Magnetic moments of Pb2FeSi2O7 (P-421m)

The starting structure is that of Ca2ZnGe2O7 (P-421m), with Zn replaced by Fe, Ca replaced by Pb, and Ge replaced by Si.

VASP relaxed the atoms and the lattice in PBE+U, with PBE PAW potentials (O, Si, Fe_pv, Pb_d), a 520 eV cutoff, Gaussian smearing of 0.05 eV, U = 5.3 eV on Fe d and 3×3×4 k-points along the computed cell's own vectors. r2SCAN was run once at that geometry, with no U, from the same starting spins. The spins are collinear and spin–orbit coupling is left out, so no moment has an orbital part. An atom's moment is the part within a sphere round it, so the atoms' moments needn't add up to the cell's. In a test, such moments on V to Ni lay typically 0.2 to 0.4 μB from measured ordered moments. In a test, a search of spin orders like the one below ended with antiparallel spins for three in four known antiferromagnets, and with parallel ones for seven in eight ferromagnets.

Computing times, on virtual CPUs of a shared server
Method | k-points | Work | Runs | Total CPU time
PBE+U (VASP) | 3×3×4 | 1 cell of 24 atoms, relaxed | 5 | 62 min
r2SCAN (VASP) | 3×3×4 | 1 cell of 24 atoms, fixed geometry | 1 | 32 min
A total includes any relaxation, mostly from another method's geometry, and further runs for band edges, spin states, other properties or references, whose cells and meshes can differ.

The PBE+U formation energy is against the pure elements, each relaxed by the same method but with no U on Fe. It includes the fitted corrections of Wang et al. (2021) that the Materials Project uses: −0.687 eV for each O and −2.256 eV for each Fe. In a test on known compounds, such values lay typically 0.05 eV per atom from measured enthalpies, and over 0.18 in one case of ten. It doesn't show whether the crystal is stable against other compounds.

The crystal is tetragonal (P-421m). Its 24-atom cell in fractional coordinates:
a, b, c = 8.267, 8.267, 5.318 Å; α, β, γ = 90°, 90°, 90°
O 0.6948 0.4196 0.8035
O 0.3052 0.5804 0.8035
O 0.4196 0.3052 0.1965
O 0.5804 0.6948 0.1965
O 0.9196 0.1948 0.8035
O 0.8052 0.9196 0.1965
O 0.1948 0.0804 0.1965
O 0.0804 0.8052 0.8035
O 0.8436 0.3436 0.2532
O 0.6564 0.8436 0.7468
O 0.5 0 0.1165
O 0 0.5 0.8835
O 0.1564 0.6564 0.2532
O 0.3436 0.1564 0.7468
Si 0.1389 0.6389 0.9506
Si 0.3611 0.1389 0.0494
Si 0.6389 0.8611 0.0494
Si 0.8611 0.3611 0.9506
Fe 0.5 0.5 0
Fe 0 0 0
Pb 0.3202 0.8202 0.5027
Pb 0.1798 0.3202 0.4973
Pb 0.8202 0.6798 0.4973
Pb 0.6798 0.1798 0.5027

Spin moments in μB, in the same order of atoms:
PBE+U: 0.02 0.02 0.02 0.02 −0.02 −0.02 −0.02 −0.02 0.00 0.00 0.00 0.00 0.00 0.00 0.00 0.00 0.00 0.00 3.72 −3.72 0.00 0.00 0.00 0.00
r2SCAN: 0.04 0.04 0.04 0.04 −0.04 −0.04 −0.04 −0.04 0.00 0.00 0.00 0.00 0.00 0.00 0.00 0.00 0.00 0.00 3.60 −3.60 0.00 0.00 0.00 0.00

Property | Method and value
Net spin moment of the 24-atom cell | PBE+U gives 0.00 μB, r2SCAN gives 0.00 μB
Formation energy | PBE+U gives −2.431 eV/atom
Volume | PBE+U gives 15.15 Å³ per atom

In PBE+U the state given has antiparallel spins that cancel, and a gap at the computed k-points. Its spins started with sizes of 5 μB on Fe. The crystal was first relaxed from a start with parallel spins, and one other pattern of signs was then tried at that geometry. That lay 2 meV per atom of Fe below the first state, so it was relaxed in its turn and is the one given. The first had parallel spins, with a net moment of 8.00 μB for this cell. So small a difference leaves the true order open. The relaxation kept the symmetry of the atoms and their starting spins. Any distortions of under 0.02 Å were then averaged out.